Crystal record: Ni5In (C2/m)

Ni5In was derived from Ag5In (C2/m) by replacing Ag by Ni.

The geometry is from PBEsol (our DFT code, 420 eV cutoff) under symmetry constraints. Single-point runs followed with mBEEF (VASP). Values from the machine-learned potential PET-OMat-S follow a separate relaxation.

Computing times, on virtual CPUs of a shared AMD EPYC server
Method | k-points | One run
PBEsol (our DFT code) | 9×9×8 | 1.8 min on 1 CPU
mBEEF (VASP) | 9×9×8 | not given
HSE06 (our DFT code) | 7×7×7 | 2.9 min on 8 CPUs
PET-OMat-S | n/a | under 1 s on 1 CPU
One run is the wall time to compute the 6-atom cell from scratch, at fixed geometry with those k-points, plus any analysis of its bands, orbitals and charges, which differs between methods.

mBEEF is a meta-GGA that was fitted to molecules, solids and adsorption together. The density of states is a broadened average over interpolated bands, and can be 20% or more from the value at the Fermi level itself. The spins were started parallel, and another order may lie lower.

Formation energy (eV/atom): PBEsol gives −0.008, PET-OMat-S gives 0.001
Spin moment per atom (μB): PBEsol gives 0.18, mBEEF gives 0.47
Volume per atom (Å³): PBEsol gives 11.77, PET-OMat-S gives 12.24
Bulk modulus (GPa): PBEsol gives 192, PET-OMat-S gives 168
Density of states at E_F (states/eV per atom): PBEsol gives 1.39, mBEEF gives 0.67
Shear modulus (GPa): PBEsol gives 70, PET-OMat-S gives 61
Debye temperature from elasticity (K): PBEsol gives 397, PET-OMat-S gives 374
Highest phonon at Γ (cm⁻¹): PBEsol gives 291, PET-OMat-S gives 277

It has no band gap in PBEsol, and the states at the Fermi level are mainly Ni d. r2SCAN in our DFT code has no result, as its electronic state failed the program's own checks.

At 0 K, PBEsol finds no imaginary vibration at the zone centre.

{"space_group": "C2/m (No. 12)", "abc_angstrom": [4.412, 7.732, 4.374], "angles": [90, 108.8, 90], "sites": [["Ni", "2a", 0, 0, 0], ["Ni", "4g", 0, 0.3203, 0], ["Ni", "4h", 0, 0.1661, 0.5], ["In", "2d", 0, 0.5, 0.5]]}